Computed properties of AgCd2AlSe4 (Cm)

AgCd2AlSe4 was built from AgCd2GaSe4 (Cm) by replacing Ga by Al.

Method
Structure relaxed by r2SCAN in the program VASP. Also run on that structure: the hybrid HSE06 (VASP). Relaxed separately: PBEsol (VASP) and the machine-learned potential PET-OMAD-S.

Computing times, on virtual CPUs of a shared Intel Xeon server
Method | k-points | One run
r2SCAN (VASP) | 6×4×6 | not given
r2SCAN (GPAW) | 6×4×6 | 7.5 min on 8 CPUs
PBEsol (VASP) | 6×4×6 | not given
LAK (VASP) | 6×4×6 | not given
mTASK (VASP) | 6×4×6 | not given
HSEsol (VASP) | 4×2×4 | not given
HSE06 (VASP) | 4×2×4 | not given
PET-OMAD-S | n/a | under 1 s on 1 CPU
One run is the wall time to compute the 8-atom cell from scratch, at fixed geometry with those k-points, plus any analysis of its bands, orbitals and charges, which differs between methods.

Structure
The crystal is monoclinic (Cm). Its primitive cell in extended XYZ format, in Å:
8
Lattice="0 0 4.1744 0.3325 -7.398 0 6.7746 3.6666 -2.0872" pbc="T T T"
Al 0.228 -3.902 2.087
Se 6.319 0.99 2.087
Se 2.649 -3.822 2.087
Se 6.138 -2.424 0
Se 2.585 0.045 0
Ag 7.073 -3.716 2.087
Cd 3.623 1.154 2.087
Cd 3.505 -2.363 0

Al has 4 Se at 2.35 to 2.51 Å; Cd has 4 Se at 2.58 to 2.75 Å; Ag has 4 Se at 2.62 to 2.73 Å.

Properties
Property | Method and value
Band gap (eV) | r2SCAN gives 0.69, HSE06 gives 1.23, PBEsol gives 0.21
Formation energy (eV/atom) | r2SCAN gives −0.693, PBEsol gives −0.520, PET-OMAD-S gives −0.523
Volume per atom (Å³) | r2SCAN gives 26.79, PBEsol gives 26.17, PET-OMAD-S gives 26.14
Bulk modulus (GPa) | PET-OMAD-S gives 51
Harmonic-mean electron mass (m_e) | r2SCAN gives 0.128

In r2SCAN the gap is direct; the valence edge is mainly Se p and Ag d. mTASK in the program VASP disagrees on the band gap, giving 1.85 eV.

Stability
At 0 K, PET-OMAD-S finds no imaginary vibration in a supercell of 16 atoms.